Relaxed structures: YInN2

One point defect at a time was put into YInN2: N vacancy; Y vacancy; O interstitial. The perfect cell has 28 atoms. Its lattice was held, and the atoms relaxed.

A neutral N vacancy in YInN2 (R-3m), 28-atom cell, spin-polarized, relaxed in PBEsol (VASP):
{"group": "R3", "cell": {"a": 9.015, "c": 15.964}, "sites": [["In", "3a", 0, 0, 0.6422], ["In", "9b", 0.0476, 0.2352, 0.3114], ["In", "9b", 0.1445, 0.7151, 0.6432], ["N", "3a", 0, 0, 0.8934], ["N", "9b", 0.045, 0.236, 0.5591], ["N", "9b", 0.0479, 0.2364, 0.0593], ["N", "9b", 0.14, 0.7137, 0.8902], ["N", "9b", 0.1416, 0.7099, 0.3926], ["Y", "3a", 0, 0, 0.1429], ["Y", "9b", 0.0447, 0.2374, 0.8092], ["Y", "9b", 0.1358, 0.715, 0.1446]]}

A neutral Y vacancy in YInN2 (R-3m), 28-atom cell, spin-polarized, relaxed in PBEsol (VASP):
{"group": "R-3", "cell": {"a": 9.015, "c": 15.964}, "sites": [["In", "3b", 0, 0, 0.5], ["In", "18f", 0.05, 0.2319, 0.1623], ["N", "6c", 0, 0, 0.2502], ["N", "18f", 0.0447, 0.2353, 0.4154], ["N", "18f", 0.0496, 0.2518, 0.9092], ["Y", "18f", 0.0511, 0.2439, 0.6673]]}

A neutral O interstitial in YInN2 (R-3m), 28-atom cell, relaxed in PBEsol (VASP):
{"group": "R3", "cell": {"a": 9.015, "c": 15.964}, "sites": [["In", "3a", 0, 0, 0.0693], ["In", "9b", 0.0451, 0.2358, 0.7342], ["In", "9b", 0.132, 0.7127, 0.0714], ["N", "3a", 0, 0, 0.3524], ["N", "3a", 0, 0, 0.8171], ["N", "9b", 0.0479, 0.2389, 0.9851], ["N", "9b", 0.0526, 0.2425, 0.4871], ["N", "9b", 0.1409, 0.7177, 0.814], ["N", "9b", 0.1439, 0.7162, 0.3168], ["O", "3a", 0, 0, 0.262], ["Y", "3a", 0, 0, 0.5668], ["Y", "9b", 0.0486, 0.252, 0.2324], ["Y", "9b", 0.1408, 0.7104, 0.5687]]}
